Cubic Ta4C3N from first principles

This crystal was modelled from NbC (Fm-3m) by replacing 25% of the C by N in an ordered pattern, then replacing Nb by Ta.

How was it computed?
Structure relaxed by PBEsol in a DFT program. Relaxed separately: the machine-learned potential PET-OMAD-S.

Computing times, on virtual CPUs of a shared Intel Xeon (Granite Rapids) server
Method | k-points | One run
PBEsol | 9×9×9 | 21 s on 1 CPU
r2SCAN | 9×9×9 | 26 s on 1 CPU
PET-OMAD-S | n/a | under 1 s on 1 CPU
One run is the wall time to compute the 8-atom cell from scratch, at fixed geometry with those k-points, plus any analysis of its bands, orbitals and charges, which differs between methods.

The density of states is a broadened average over interpolated bands, and can be 20% or more from the value at the Fermi level itself. The formation energy's elemental references include diamond-cubic C.

What does the calculation predict?
Property | PBEsol | PET-OMAD-S
Formation energy (eV/atom) | −0.793 | −0.800
Volume per atom (Å³) | 10.82 | 10.82
Bulk modulus (GPa) | 350 | 309
Density of states at E_F (states/eV per atom) | 0.32 | n/a
Shear modulus (GPa) | 219 | 152
Highest phonon at Γ (cm⁻¹) | 634 | 635

It has no band gap in PBEsol, and the states at the Fermi level are mainly Ta d.

What is known of its stability?
At 0 K, PBEsol finds no imaginary vibration at the zone centre, though PET-OMAD-S finds it unstable, with imaginary vibration at the zone centre (down to 41i cm⁻¹).

Where are the atoms?
The crystal is cubic, Pm-3m (No. 221), with a = 4.423 Å. Its sites are N 1b (1/2, 1/2, 1/2); C 3d (0, 0, 1/2); Ta 1a (0, 0, 0), 3c (0, 1/2, 1/2).